Relaxed structures from a DFT study of InAs (F-43m) with Ge on 6.25% of the As sites (1.1×10²¹ cm⁻³); periodic array of neutral dopants, at the undoped r2SCAN+rVV10 lattice

They can include metastable forms, forms that only their symmetry keeps from distorting, and reference structures, such as a clean host or a free molecule. Many lattices were held, and may come from another functional.

A doped cell (GeIn16As15), relaxed in r2SCAN on the undoped crystal's lattice:
{"group": "I-43m", "cell": {"a": 12.165}, "sites": [["As", "6b", 0, 0, 0.5], ["As", "24g", 0.001, 0.2503, 0.7497], ["Ge", "2a", 0, 0, 0], ["In", "8c", 0.123, 0.123, 0.877], ["In", "24g", 0.1246, 0.1246, 0.3741]]}
